Relaxed structures: SnSeS4

Hydrostatic pressure was applied to SnSeS4. The atoms and the lattice relaxed at each pressure.

SnSeS4 (P2/m), relaxed in LDA (VASP):
{"group": "P2/m", "cell": {"a": 5.637, "b": 3.604, "c": 6.138, "beta": 90.74}, "sites": [["S", "2m", 0.2595, 0, 0.6608], ["S", "2n", 0.2632, 0.5, 0.1732], ["Se", "1f", 0, 0.5, 0.5], ["Sn", "1a", 0, 0, 0]]}

SnSeS4 (P2/m), relaxed in optB88-vdW (SIESTA):
{"group": "P2/m", "cell": {"a": 5.676, "b": 3.725, "c": 6.373, "beta": 90.49}, "sites": [["S", "2m", 0.2664, 0, 0.6649], ["S", "2n", 0.2686, 0.5, 0.1689], ["Se", "1f", 0, 0.5, 0.5], ["Sn", "1a", 0, 0, 0]]}

SnSeS4 (P2/m), at 2 GPa, relaxed in r2SCAN+rVV10 (our DFT code):
{"group": "P2/m", "cell": {"a": 5.676, "b": 3.601, "c": 6.159, "beta": 90.47}, "sites": [["S", "2m", 0.2576, 0, 0.6623], ["S", "2n", 0.2605, 0.5, 0.1709], ["Se", "1f", 0, 0.5, 0.5], ["Sn", "1a", 0, 0, 0]]}

SnSeS4 (P2/m), at 2 GPa, relaxed in rVV10 (our DFT code):
{"group": "P2/m", "cell": {"a": 5.584, "b": 3.684, "c": 6.296, "beta": 90.55}, "sites": [["S", "2m", 0.2662, 0, 0.663], ["S", "2n", 0.2693, 0.5, 0.1708], ["Se", "1f", 0, 0.5, 0.5], ["Sn", "1a", 0, 0, 0]]}

SnSeS4 (P2/m), at 2 GPa, relaxed in optB88-vdW (SIESTA):
{"group": "P2/m", "cell": {"a": 5.48, "b": 3.704, "c": 6.326, "beta": 90.55}, "sites": [["S", "2m", 0.2754, 0, 0.6648], ["S", "2n", 0.2783, 0.5, 0.1693], ["Se", "1f", 0, 0.5, 0.5], ["Sn", "1a", 0, 0, 0]]}

SnSeS4 (P2/m), at 4 GPa, relaxed in r2SCAN+rVV10 (our DFT code):
{"group": "P2/m", "cell": {"a": 5.529, "b": 3.581, "c": 6.115, "beta": 90.53}, "sites": [["S", "2m", 0.2641, 0, 0.6621], ["S", "2n", 0.2677, 0.5, 0.1713], ["Se", "1f", 0, 0.5, 0.5], ["Sn", "1a", 0, 0, 0]]}

SnSeS4 (P2/m), at 4 GPa, relaxed in rVV10 (our DFT code):
{"group": "P2/m", "cell": {"a": 5.451, "b": 3.663, "c": 6.249, "beta": 90.61}, "sites": [["S", "2m", 0.2722, 0, 0.6629], ["S", "2n", 0.2759, 0.5, 0.1712], ["Se", "1f", 0, 0.5, 0.5], ["Sn", "1a", 0, 0, 0]]}

SnSeS4 (P2/m), at 4 GPa, relaxed in optB88-vdW (SIESTA):
{"group": "P2/m", "cell": {"a": 5.358, "b": 3.684, "c": 6.284, "beta": 90.62}, "sites": [["S", "2m", 0.2812, 0, 0.6648], ["S", "2n", 0.2846, 0.5, 0.1697], ["Se", "1f", 0, 0.5, 0.5], ["Sn", "1a", 0, 0, 0]]}

SnSeS4 (P2/m), at 8 GPa, relaxed in r2SCAN+rVV10 (our DFT code):
{"group": "P2/m", "cell": {"a": 5.341, "b": 3.546, "c": 6.038, "beta": 90.64}, "sites": [["S", "2m", 0.2727, 0, 0.6618], ["S", "2n", 0.2776, 0.5, 0.1721], ["Se", "1f", 0, 0.5, 0.5], ["Sn", "1a", 0, 0, 0]]}

SnSeS4 (P2/m), at 8 GPa, relaxed in rVV10 (our DFT code):
{"group": "P2/m", "cell": {"a": 5.278, "b": 3.623, "c": 6.168, "beta": 90.71}, "sites": [["S", "2m", 0.2801, 0, 0.6626], ["S", "2n", 0.285, 0.5, 0.1719], ["Se", "1f", 0, 0.5, 0.5], ["Sn", "1a", 0, 0, 0]]}

SnSeS4 (P2/m), at 8 GPa, relaxed in LDA (VASP):
{"group": "P2/m", "cell": {"a": 5.146, "b": 3.54, "c": 5.98, "beta": 91.02}, "sites": [["S", "2m", 0.2842, 0, 0.6603], ["S", "2n", 0.2912, 0.5, 0.1747], ["Se", "1f", 0, 0.5, 0.5], ["Sn", "1a", 0, 0, 0]]}

SnSeS4 (P2/m), at 8 GPa, relaxed in optB88-vdW (SIESTA):
{"group": "P2/m", "cell": {"a": 5.201, "b": 3.645, "c": 6.206, "beta": 90.7}, "sites": [["S", "2m", 0.289, 0, 0.6645], ["S", "2n", 0.2931, 0.5, 0.1701], ["Se", "1f", 0, 0.5, 0.5], ["Sn", "1a", 0, 0, 0]]}
